Relaxed structures: Cd2Mn3Te5

In Cd2Mn3Te5, one Te atom in 15 (site 4 of 5) was replaced by Se or Sb. All runs used one cell of 30 atoms, in which the atoms and the lattice relaxed.

Se substituting for Te (site 4 of 5) in Cd2Mn3Te5 (Cm), 1 in 15, spin-polarized, not the ground state, relaxed in PBEsol:
30
Lattice="-6.7212 -3.8805 -0.0022 -6.7206 3.8795 -0.0011 -2.2448 -1.2961 -18.0793" pbc="T T T"
Te -8.968 -2.58 -17.043
Te -11.198 1.283 -17.043
Te -6.733 1.286 -17.042
Mn -8.964 -2.449 -14.358
Mn -11.083 1.221 -14.358
Mn -6.844 1.222 -14.357
Te -6.724 -3.882 -13.689
Te -4.483 -0.002 -13.688
Se -8.963 -0.002 -13.646
Cd -8.968 -0.004 -10.985
Cd -6.727 -3.883 -10.895
Cd -4.486 -0.004 -10.894
Te -11.19 -1.287 -9.878
Te -6.746 -1.286 -9.876
Te -8.967 2.561 -9.876
Mn -11.194 -1.29 -7.196
Mn -6.73 -1.287 -7.195
Mn -8.959 2.575 -7.195
Te -8.961 -2.596 -6.358
Te -4.488 -2.583 -6.357
Te -6.713 1.297 -6.348
Mn -8.961 -2.589 -3.646
Mn -4.482 -2.586 -3.645
Mn -6.719 1.294 -3.634
Te -6.72 -3.876 -2.813
Te -8.963 -0.002 -2.82
Te -4.476 -0.001 -2.812
Cd -6.722 -3.878 -0.01
Cd -8.965 -0.003 -0.016
Cd -4.479 -0.003 -0.009

Sb substituting for Te (site 4 of 5) in Cd2Mn3Te5 (Cm), 1 in 15, spin-polarized, not the ground state, relaxed in PBEsol:
30
Lattice="-6.7388 -3.8906 0 -6.7412 3.8949 0 -2.2464 -1.2969 -18.0683" pbc="T T T"
Te -8.988 -2.599 -17.066
Te -4.5 -2.592 -17.066
Te -6.734 1.303 -17.067
Mn -8.982 -2.581 -14.384
Mn -11.222 1.298 -14.384
Mn -6.746 1.297 -14.385
Sb -8.985 0.004 -13.769
Te -6.737 -3.89 -13.633
Te -4.492 0.003 -13.633
Cd -8.991 0.001 -11.022
Cd -6.741 -3.891 -10.821
Cd -4.495 0 -10.821
Te -11.208 -1.28 -9.823
Te -6.771 -1.28 -9.824
Te -8.99 2.563 -9.824
Mn -11.227 -1.291 -7.166
Mn -6.739 -1.292 -7.167
Mn -8.985 2.597 -7.167
Te -8.983 -2.594 -6.338
Te -4.493 -2.591 -6.338
Te -6.737 1.302 -6.34
Mn -8.988 -2.594 -3.633
Mn -4.495 -2.594 -3.633
Mn -6.741 1.299 -3.636
Te -13.483 0.001 -2.828
Te -8.988 0.002 -2.833
Te -4.498 0 -2.828
Cd -8.979 0.007 -0.019
Cd -4.5 0.005 -0.014
Cd -6.741 3.887 -0.014
